Relaxed structures: Ti5Se4

In Ti5Se4, one Ti atom in 15 (7-fold site) was replaced by Zr, Sn or Hf. All runs used one cell of 27 atoms, in which the atoms and the lattice relaxed.

Zr substituting for Ti (7-fold site) in Ti5Se4 (I4/m), 1 in 15, relaxed in r2SCAN:
27
Lattice="-4.8758 -4.8678 -5.2757 -4.8667 4.8588 5.2757 -4.8667 4.8588 -5.2757" pbc="T T T"
Ti -9.739 0.005 -6.996
Se -7.107 0.562 -7.032
Se -10.316 2.623 -7.038
Se -5.449 -2.236 -5.272
Ti -7.855 -1.262 -5.264
Ti -8.504 1.87 -5.283
Se -7.543 4.335 -5.334
Ti -3.643 -2.993 -3.517
Se -7.147 0.501 -3.517
Se -10.293 2.626 -3.517
Zr -6.134 2.964 -3.517
Ti -12.7 3.615 -3.517
Ti -6.76 6.109 -3.517
Ti -7.855 -1.262 -1.77
Ti -1.866 1.246 -1.777
Ti -8.504 1.87 -1.751
Se -4.251 2.232 -1.73
Se -7.543 4.335 -1.7
Ti -10.974 7.828 -1.747
Ti -9.739 0.005 -0.038
Se -7.107 0.562 -0.002
Ti -6.107 2.969 -0.012
Ti -6.732 6.104 0.018
Se -9.118 7.091 -0.028
Se -4.307 2.219 1.759
Se -7.494 4.271 1.759
Ti -4.876 4.847 1.759

Zr substituting for Ti (7-fold site) in Ti5Se4 (I4/m), 1 in 15, relaxed in PBEsol:
27
Lattice="-4.8361 -4.823 -5.1701 -4.8234 4.8104 5.1701 -4.8234 4.8104 -5.1701" pbc="T T T"
Ti -9.655 0.001 -6.861
Se -7.027 0.535 -6.892
Se -10.21 2.616 -6.899
Se -5.387 -2.195 -5.164
Ti -7.785 -1.263 -5.164
Ti -8.425 1.854 -5.181
Se -7.497 4.304 -5.229
Ti -3.597 -2.955 -3.447
Se -7.069 0.48 -3.447
Se -10.19 2.62 -3.447
Zr -6.088 2.932 -3.447
Ti -12.592 3.563 -3.447
Ti -6.701 6.052 -3.447
Ti -7.785 -1.263 -1.729
Ti -1.852 1.246 -1.738
Ti -8.425 1.854 -1.712
Se -4.232 2.182 -1.693
Se -7.497 4.304 -1.664
Ti -10.887 7.744 -1.718
Ti -9.655 0.001 -0.033
Se -7.027 0.535 -0.002
Ti -6.064 2.933 -0.005
Ti -6.675 6.056 0.015
Se -9.055 6.992 -0.031
Se -4.281 2.176 1.723
Se -7.446 4.252 1.723
Ti -4.831 4.8 1.723

Zr substituting for Ti (7-fold site) in Ti5Se4 (I4/m), 1 in 15, relaxed in HSE06:
27
Lattice="-4.8463 -4.8228 -5.23 -4.8394 4.8159 5.23 -4.8394 4.8159 -5.23" pbc="T T T"
Se -7.055 0.531 -6.974
Se -10.233 2.618 -6.979
Ti -9.678 0.013 -6.929
Se -7.503 4.318 -5.291
Se -5.394 -2.198 -5.224
Ti -7.801 -1.285 -5.215
Ti -8.434 1.854 -5.249
Ti -3.595 -2.963 -3.487
Se -7.101 0.483 -3.487
Se -10.208 2.617 -3.487
Zr -6.118 2.941 -3.487
Ti -12.62 3.544 -3.487
Ti -6.73 6.092 -3.487
Ti -7.801 -1.285 -1.759
Ti -1.863 1.272 -1.762
Ti -8.434 1.854 -1.725
Se -4.252 2.203 -1.713
Se -7.503 4.318 -1.682
Ti -10.94 7.752 -1.737
Ti -9.678 0.013 -0.045
Se -7.055 0.531 0.001
Ti -6.101 2.936 -0.006
Ti -6.702 6.088 0.019
Se -9.091 7.019 -0.031
Se -4.307 2.184 1.743
Se -7.462 4.259 1.743
Ti -4.851 4.802 1.743

Sn substituting for Ti (7-fold site) in Ti5Se4 (I4/m), 1 in 15, relaxed in r2SCAN:
27
Lattice="-4.7361 -4.9478 -5.293 -4.8219 5.0327 5.293 -4.8219 5.0327 -5.293" pbc="T T T"
Se -10.104 2.691 -7.05
Se -6.948 0.657 -7.047
Se -7.641 4.653 -5.473
Se -5.282 -2.342 -5.3
Ti -7.625 -1.214 -5.306
Ti -4.854 4.998 -5.271
Ti -8.269 2.005 -5.219
Ti -3.491 -3.075 -3.529
Ti -9.527 0.085 -3.529
Se -6.91 0.376 -3.529
Se -10.117 2.753 -3.529
Sn -6.239 3.268 -3.529
Ti -12.478 3.832 -3.529
Ti -6.739 6.306 -3.529
Ti -7.625 -1.214 -1.751
Ti -1.837 1.272 -1.793
Ti -8.269 2.005 -1.839
Ti -4.854 4.998 -1.787
Se -4.135 2.368 -1.689
Ti -10.894 8.164 -1.722
Se -7.641 4.653 -1.584
Se -8.956 7.401 -0.075
Se -6.948 0.657 -0.01
Ti -6.072 3.131 -0.042
Ti -6.659 6.305 0.028
Se -4.255 2.399 1.764
Se -7.394 4.43 1.764

Sn substituting for Ti (7-fold site) in Ti5Se4 (I4/m), 1 in 15, relaxed in PBEsol:
27
Lattice="-4.7024 -4.866 -5.205 -4.7929 4.9546 5.205 -4.7929 4.9546 -5.205" pbc="T T T"
Se -6.893 0.633 -6.94
Se -10.021 2.691 -6.935
Se -7.591 4.582 -5.39
Se -5.228 -2.263 -5.209
Ti -7.575 -1.21 -5.233
Ti -4.82 4.928 -5.206
Ti -8.223 1.977 -5.148
Ti -3.467 -3.015 -3.47
Ti -9.465 0.088 -3.47
Se -6.862 0.376 -3.47
Se -10.025 2.752 -3.47
Sn -6.183 3.21 -3.47
Ti -12.407 3.74 -3.47
Ti -6.689 6.217 -3.47
Ti -1.831 1.285 -1.767
Ti -8.223 1.977 -1.792
Ti -7.575 -1.21 -1.707
Se -4.152 2.288 -1.653
Ti -4.82 4.928 -1.734
Ti -10.816 8.038 -1.731
Se -7.591 4.582 -1.55
Se -8.945 7.242 -0.082
Se -6.893 0.633 0
Ti -6.023 3.084 -0.004
Ti -6.624 6.24 0.032
Se -4.232 2.329 1.735
Se -7.369 4.396 1.735

Sn substituting for Ti (7-fold site) in Ti5Se4 (I4/m), 1 in 15, relaxed in HSE06:
27
Lattice="-4.7314 -4.9106 -5.2391 -4.8018 4.9803 5.2391 -4.8018 4.9803 -5.2391" pbc="T T T"
Se -6.925 0.611 -6.979
Se -10.049 2.673 -6.981
Se -7.613 4.616 -5.421
Se -5.247 -2.308 -5.243
Ti -7.61 -1.249 -5.245
Ti -8.234 1.988 -5.181
Ti -4.829 4.95 -5.208
Ti -3.456 -3.041 -3.493
Ti -9.506 0.063 -3.493
Se -6.909 0.351 -3.493
Se -10.065 2.724 -3.493
Sn -6.218 3.233 -3.493
Ti -12.447 3.735 -3.493
Ti -6.705 6.279 -3.493
Ti -1.825 1.298 -1.77
Ti -8.234 1.988 -1.804
Ti -4.829 4.95 -1.777
Ti -7.61 -1.249 -1.741
Se -4.142 2.317 -1.66
Ti -10.883 8.063 -1.694
Se -7.613 4.616 -1.565
Ti -6.081 3.082 -0.052
Se -8.944 7.297 -0.086
Se -6.925 0.611 -0.006
Ti -6.627 6.278 0.024
Se -4.263 2.35 1.746
Se -7.369 4.405 1.746

Hf substituting for Ti (7-fold site) in Ti5Se4 (I4/m), 1 in 15, relaxed in r2SCAN:
27
Lattice="-4.8724 -4.8664 -5.264 -4.8566 4.8506 5.264 -4.8566 4.8506 -5.264" pbc="T T T"
Ti -9.725 -0.002 -6.986
Se -7.097 0.554 -7.018
Se -10.296 2.62 -7.02
Se -5.439 -2.231 -5.262
Ti -7.848 -1.264 -5.26
Ti -8.489 1.865 -5.269
Se -7.523 4.316 -5.307
Ti -3.635 -2.983 -3.509
Se -7.119 0.506 -3.509
Se -10.283 2.619 -3.509
Hf -6.121 2.955 -3.509
Ti -12.695 3.6 -3.509
Ti -6.736 6.098 -3.509
Ti -7.848 -1.264 -1.759
Ti -1.863 1.243 -1.768
Ti -8.489 1.865 -1.75
Se -4.262 2.215 -1.731
Se -7.523 4.316 -1.712
Ti -10.956 7.809 -1.749
Ti -9.725 -0.002 -0.033
Se -7.097 0.554 -0.001
Ti -6.099 2.959 -0.006
Ti -6.72 6.094 0.013
Se -9.118 7.066 -0.024
Se -4.295 2.213 1.755
Se -7.483 4.271 1.755
Ti -4.861 4.843 1.755

Hf substituting for Ti (7-fold site) in Ti5Se4 (I4/m), 1 in 15, relaxed in PBEsol:
27
Lattice="-4.8315 -4.8203 -5.1608 -4.8161 4.8048 5.1608 -4.8161 4.8048 -5.1608" pbc="T T T"
Ti -9.643 -0.002 -6.851
Se -7.018 0.531 -6.881
Se -10.194 2.616 -6.885
Se -5.378 -2.189 -5.157
Ti -7.778 -1.262 -5.159
Ti -8.412 1.852 -5.169
Se -7.483 4.292 -5.208
Ti -3.591 -2.949 -3.441
Se -7.043 0.486 -3.441
Se -10.18 2.617 -3.441
Hf -6.077 2.93 -3.441
Ti -12.587 3.554 -3.441
Ti -6.685 6.046 -3.441
Ti -7.778 -1.262 -1.722
Ti -1.851 1.244 -1.733
Ti -8.412 1.852 -1.712
Se -4.24 2.169 -1.693
Se -7.483 4.292 -1.673
Ti -10.873 7.732 -1.718
Ti -9.643 -0.002 -0.03
Se -7.018 0.531 0
Ti -6.057 2.927 -0.002
Ti -6.667 6.049 0.013
Se -9.056 6.974 -0.028
Se -4.273 2.172 1.72
Se -7.439 4.251 1.72
Ti -4.819 4.798 1.72

Hf substituting for Ti (7-fold site) in Ti5Se4 (I4/m), 1 in 15, relaxed in HSE06:
27
Lattice="-4.8568 -4.8224 -5.2205 -4.8326 4.7982 5.2205 -4.8326 4.7982 -5.2205" pbc="T T T"
Se -7.064 0.516 -6.963
Se -10.229 2.608 -6.965
Ti -9.682 -0.004 -6.92
Se -7.487 4.29 -5.27
Se -5.396 -2.191 -5.217
Ti -7.814 -1.299 -5.211
Ti -8.438 1.843 -5.238
Ti -3.599 -2.948 -3.48
Se -7.097 0.476 -3.48
Se -10.212 2.601 -3.48
Hf -6.108 2.915 -3.48
Ti -12.638 3.509 -3.48
Ti -6.706 6.072 -3.48
Ti -1.856 1.27 -1.754
Ti -7.814 -1.299 -1.749
Ti -8.438 1.843 -1.723
Se -4.263 2.174 -1.71
Se -7.487 4.29 -1.691
Ti -10.93 7.709 -1.74
Ti -9.682 -0.004 -0.04
Se -7.064 0.516 0.002
Ti -6.097 2.911 -0.001
Ti -6.688 6.068 0.014
Se -9.095 6.973 -0.03
Se -4.3 2.165 1.74
Se -7.452 4.247 1.74
Ti -4.84 4.786 1.74
